Relaxed structures: BaTiO3

Biaxial strain was applied to BaTiO3 in the (100) plane. Positive strain is tensile. The atoms and the rest of the lattice relaxed, so that the only stress is the imposed one.

BaTiO3 (P4mm), -3% biaxial strain in the (100) plane, relaxed in PBEsol (Quantum ESPRESSO):
{"group": "Pmm2", "cell": {"a": 3.844, "b": 4.048, "c": 3.939}, "sites": [["Ba", "1d", 0.5, 0.5, 0.4235], ["O", "1a", 0, 0, 0.4365], ["O", "1b", 0, 0.5, 0.9295], ["O", "1c", 0.5, 0, 0.9366], ["Ti", "1a", 0, 0, 0.9138]]}

BaTiO3 (P4mm), -1.5% biaxial strain in the (100) plane, relaxed in PBEsol (Quantum ESPRESSO):
{"group": "Pmm2", "cell": {"a": 3.903, "b": 4.004, "c": 4.0}, "sites": [["Ba", "1d", 0.5, 0.5, 0.4207], ["O", "1a", 0, 0, 0.4426], ["O", "1b", 0, 0.5, 0.9325], ["O", "1c", 0.5, 0, 0.9373], ["Ti", "1a", 0, 0, 0.9069]]}

BaTiO3 (P4mm), +1.5% biaxial strain in the (100) plane, relaxed in PBEsol (Quantum ESPRESSO):
{"group": "Pmm2", "cell": {"a": 3.923, "b": 4.022, "c": 4.121}, "sites": [["Ba", "1d", 0.5, 0.5, 0.5861], ["O", "1a", 0, 0, 0.5458], ["O", "1b", 0, 0.5, 0.0655], ["O", "1c", 0.5, 0, 0.0589], ["Ti", "1a", 0, 0, 0.1037]]}

BaTiO3 (P4mm), +3% biaxial strain in the (100) plane, relaxed in PBEsol (Quantum ESPRESSO):
{"group": "Pmm2", "cell": {"a": 3.884, "b": 4.081, "c": 4.182}, "sites": [["Ba", "1d", 0.5, 0.5, 0.5906], ["O", "1a", 0, 0, 0.5401], ["O", "1b", 0, 0.5, 0.068], ["O", "1c", 0.5, 0, 0.0532], ["Ti", "1a", 0, 0, 0.1081]]}

BaTiO3 (P4mm), +3% biaxial strain in the (100) plane, other dimensions held, relaxed in PBEsol (Quantum ESPRESSO):
{"group": "Pmm2", "cell": {"a": 3.963, "b": 4.081, "c": 4.182}, "sites": [["Ba", "1d", 0.5, 0.5, 0.5907], ["O", "1a", 0, 0, 0.539], ["O", "1b", 0, 0.5, 0.0651], ["O", "1c", 0.5, 0, 0.0573], ["Ti", "1a", 0, 0, 0.1078]]}
